Computed properties of Pb2CdI6 (P3m1)

The starting structure is that of PbI2 (P3m1), with 1/3 of the Pb replaced by Cd in one ordered arrangement.

How was it computed?
We optimised the atoms and lattice with plane-wave rev-vdW-DF2 in VASP, keeping the symmetry. We then ran the hybrid PBE0@PBE (GPAW) and r2SCAN (GPAW) on the result.

Computing times, on virtual CPUs of a shared server
Method | k-points | One run
rev-vdW-DF2 (VASP) | 7×7×1 | not given
r2SCAN (GPAW) | 7×7×1 | 3.3 min on 2 CPUs
PBE0@PBE (GPAW) | 4×4×1 | 78 s on 4 CPUs
One run is the wall time to compute the 9-atom cell from scratch, at fixed geometry with those k-points, plus any analysis of its bands, orbitals and charges, which differs between methods.

Spin-orbit coupling is left out of the properties listed below, though the crystal holds I and Pb. The formation energy's elemental references include the I2 molecule.

What does the calculation predict?
Property | Method and value
Band gap (eV) | rev-vdW-DF2 gives 1.87, PBE0@PBE gives 3.34, r2SCAN gives 2.29
Formation energy (eV/atom) | rev-vdW-DF2 gives −0.905
Volume per atom (Å³) | rev-vdW-DF2 gives 40.01
Bulk modulus (GPa) | rev-vdW-DF2 gives 15

In rev-vdW-DF2 the gap is indirect; the valence edge is mainly I p; the conduction edge is mainly Cd s and I p. LDA in the program GPAW disagrees on the volume per atom, giving 36.96 Å³.

What is known of its stability?
At 0 K, rev-vdW-DF2 finds no imaginary vibration at the zone centre.

Where are the atoms?
data_Pb2CdI6
_symmetry_space_group_name_H-M 'P3m1'
_symmetry_Int_Tables_number 156
_cell_length_a 4.44
_cell_length_b 4.44
_cell_length_c 21.092
_cell_angle_alpha 90
_cell_angle_beta 90
_cell_angle_gamma 120
loop_
_atom_site_label
_atom_site_fract_x
_atom_site_fract_y
_atom_site_fract_z
Cd1 0.3333 0.6667 0.0003
I1 0.6667 0.3333 0.4218
I2 0.6667 0.3333 0.079
I3 0.3333 0.6667 0.5778
I4 0 0 0.9218
I5 0 0 0.235
I6 0.6667 0.3333 0.7646
Pb1 0 0 0.6712
Pb2 0.3333 0.6667 0.3284

Cd has 6 I at 3.05 Å; Pb has 6 I at 3.23 Å.